Relaxed structures: TiVO4

Films of TiVO4 were cut with (001) or (010) faces. Each has the bulk's composition, and bare surfaces. Indices refer to the conventional cell of the ordered crystal (P21/m). The in-plane lattice was held at the bulk's, and all atoms relaxed.

TiVO4 (P21/m), spin-polarized, relaxed in HSE06:
{"group": "P2_1/m", "cell": {"a": 5.848, "b": 3.674, "c": 8.904, "beta": 91.46}, "sites": [["O", "2e", 0.068, 0.25, 0.9223], ["O", "2e", 0.2346, 0.25, 0.243], ["O", "2e", 0.2651, 0.75, 0.7316], ["O", "2e", 0.4437, 0.75, 0.4224], ["Ti", "2e", 0.0116, 0.75, 0.8643], ["V", "2e", 0.4974, 0.25, 0.3684]]}

TiVO4 (P21/m), spin-polarized, relaxed in r2SCAN:
{"group": "P2_1/m", "cell": {"a": 5.738, "b": 3.663, "c": 8.974, "beta": 91.37}, "sites": [["O", "2e", 0.0612, 0.25, 0.9183], ["O", "2e", 0.2172, 0.75, 0.7108], ["O", "2e", 0.2802, 0.25, 0.2251], ["O", "2e", 0.4568, 0.75, 0.4192], ["Ti", "2e", 0.0096, 0.25, 0.1361], ["V", "2e", 0.4804, 0.75, 0.6311]]}

The (001) surface of TiVO4 (P21/m), 17.9 Å film, spin-polarized, relaxed in HSE06:
24
Lattice="5.8282 0 0 0 3.6709 0 0 0 29.4819" pbc="T T F"
O 5.62 2.753 6.46
Ti 5.701 0.918 7.056
O 1.273 0.918 8.043
O 4.224 0.918 8.209
V 2.801 0.918 9.108
O 2.497 2.753 9.586
O 3.089 0.918 10.971
V 2.759 2.753 11.451
O 1.333 2.753 12.319
O 4.244 2.753 12.598
Ti 5.675 2.753 13.53
O 0.174 0.918 14.043
O 5.191 2.753 15.439
Ti 5.519 0.918 15.952
O 1.121 0.918 16.884
O 4.032 0.918 17.163
V 2.606 0.918 18.031
O 2.276 2.753 18.511
O 2.868 0.918 19.896
V 2.564 2.753 20.374
O 1.141 2.753 21.273
O 4.092 2.753 21.439
Ti 5.493 2.753 22.426
O 5.574 0.918 23.022

The (001) surface of TiVO4 (P21/m), 17.9 Å film, spin-polarized, relaxed in PBEsol:
24
Lattice="5.8214 0 0 0 3.6644 0 0 0 29.4819" pbc="T T F"
O 5.624 2.748 6.433
Ti 5.665 0.916 7.035
O 1.271 0.916 8.06
O 4.204 0.916 8.162
V 2.759 0.916 9.085
O 2.559 2.748 9.568
O 3.007 0.916 10.974
V 2.766 2.748 11.456
O 1.306 2.748 12.314
O 4.203 2.748 12.584
Ti 5.671 2.748 13.527
O 0.171 0.916 14.039
O 5.188 2.748 15.443
Ti 5.51 0.916 15.955
O 1.157 0.916 16.898
O 4.053 0.916 17.168
V 2.593 0.916 18.026
O 2.353 2.748 18.508
O 2.8 0.916 19.914
V 2.6 2.748 20.397
O 1.156 2.748 21.32
O 4.088 2.748 21.422
Ti 5.515 2.748 22.447
O 5.556 0.916 23.049

The (001) surface of TiVO4 (P21/m), 17.9 Å film, spin-polarized, relaxed in r2SCAN:
24
Lattice="5.8339 0 0 0 3.6713 0 0 0 29.4819" pbc="T T F"
O 5.623 2.753 6.41
Ti 5.698 0.918 7.016
O 1.286 0.918 8.012
O 4.24 0.918 8.182
V 2.793 0.918 9.078
O 2.514 2.753 9.559
O 3.07 0.918 10.959
V 2.754 2.753 11.441
O 1.292 2.753 12.28
O 4.208 2.753 12.606
Ti 5.672 2.753 13.524
O 0.182 0.918 14.037
O 5.188 2.753 15.445
Ti 5.533 0.918 15.958
O 1.163 0.918 16.876
O 4.078 0.918 17.202
V 2.617 0.918 18.041
O 2.3 2.753 18.523
O 2.856 0.918 19.923
V 2.578 2.753 20.404
O 1.131 2.753 21.3
O 4.084 2.753 21.47
Ti 5.507 2.753 22.466
O 5.581 0.918 23.072

The (010) surface of TiVO4 (P21/m), 11.0 Å film, spin-polarized, relaxed in HSE06:
36
Lattice="8.9221 0.0022 0 -0.1486 5.8263 0 0 0 22.1588" pbc="T T F"
O 2.534 1.428 6.209
O 2.169 4.244 6.178
O 8.739 0.188 6.387
Ti 1.362 5.815 6.702
V 2.993 2.927 6.943
O 4.646 3.13 6.944
O 7.164 1.908 8.085
Ti 7.993 0.362 8.158
O 6.691 4.878 8.233
V 5.937 3.223 8.348
O 1.184 0.04 8.482
O 2.569 2.887 8.537
O 4.902 2.924 9.965
O 8.341 0.443 10.12
Ti 1.302 0.214 10.42
V 3.107 3.162 10.408
O 2.581 4.748 10.497
O 1.961 1.771 10.798
O 6.813 4.057 11.361
O 6.192 1.08 11.661
Ti 7.471 5.614 11.738
V 5.666 2.667 11.751
O 0.432 5.386 12.039
O 3.872 2.904 12.194
O 6.204 2.942 13.622
O 7.589 5.789 13.677
V 2.836 2.606 13.811
O 2.082 0.95 13.926
Ti 0.78 5.466 14.001
O 1.61 3.921 14.074
O 4.127 2.699 15.215
V 5.781 2.901 15.216
Ti 7.411 0.014 15.457
O 0.034 5.641 15.772
O 6.239 4.4 15.95
O 6.605 1.584 15.981

The (010) surface of TiVO4 (P21/m), 11.0 Å film, spin-polarized, relaxed in PBEsol:
36
Lattice="8.9404 0.0016 0 -0.1493 5.8195 0 0 0 22.1588" pbc="T T F"
O 2.29 4.372 6.101
O 2.436 1.512 6.158
O 8.681 0.083 6.384
Ti 1.499 0.026 6.65
V 3.04 2.989 6.87
O 4.791 3.037 6.987
O 6.835 1.461 8.124
Ti 8.022 0.075 8.155
O 6.936 4.356 8.257
V 5.921 2.927 8.356
O 1.039 5.817 8.428
O 2.656 3.019 8.507
O 4.95 2.875 9.912
O 8.36 0.269 10.052
V 3.121 3.102 10.299
Ti 1.341 0.147 10.412
O 2.535 4.73 10.539
O 2.014 1.755 10.7
O 6.777 4.066 11.459
O 6.256 1.091 11.62
Ti 7.45 5.674 11.746
V 5.67 2.719 11.86
O 0.431 5.552 12.107
O 3.841 2.947 12.247
O 7.752 0.004 13.731
O 6.136 2.802 13.651
V 2.87 2.894 13.803
O 1.855 1.465 13.902
O 1.956 4.36 14.035
Ti 0.769 5.746 14.004
O 4 2.784 15.172
V 5.751 2.832 15.289
Ti 7.292 5.796 15.508
O 0.11 5.738 15.775
O 6.356 4.309 16.001
O 6.501 1.449 16.058

The (010) surface of TiVO4 (P21/m), 11.0 Å film, spin-polarized, relaxed in r2SCAN:
36
Lattice="8.9664 -0.0022 0 -0.1523 5.8319 0 0 0 22.1588" pbc="T T F"
O 2.561 1.44 6.213
O 2.187 4.279 6.178
O 8.766 0.203 6.402
Ti 1.523 0.009 6.706
V 3.002 2.95 6.971
O 4.69 3.147 7.054
O 7.13 1.889 8.111
Ti 8.041 0.344 8.17
O 6.75 4.821 8.262
V 5.963 3.206 8.395
O 1.196 0.051 8.492
O 2.536 2.912 8.575
O 4.918 2.939 9.951
O 8.387 0.454 10.118
Ti 1.328 0.226 10.444
V 3.104 3.18 10.409
O 2.619 4.812 10.52
O 1.948 1.816 10.857
O 6.866 4.013 11.302
O 6.195 1.018 11.639
Ti 7.486 5.604 11.714
V 5.71 2.65 11.75
O 0.427 5.376 12.041
O 3.896 2.891 12.207
O 6.278 2.918 13.584
O 7.618 5.778 13.667
V 2.852 2.623 13.764
O 2.064 1.009 13.897
O 1.684 3.941 14.048
Ti 0.773 5.486 13.989
O 4.124 2.682 15.105
V 5.813 2.88 15.188
Ti 7.292 5.821 15.453
O 0.048 5.627 15.757
O 6.254 4.389 15.946
O 6.627 1.551 15.98
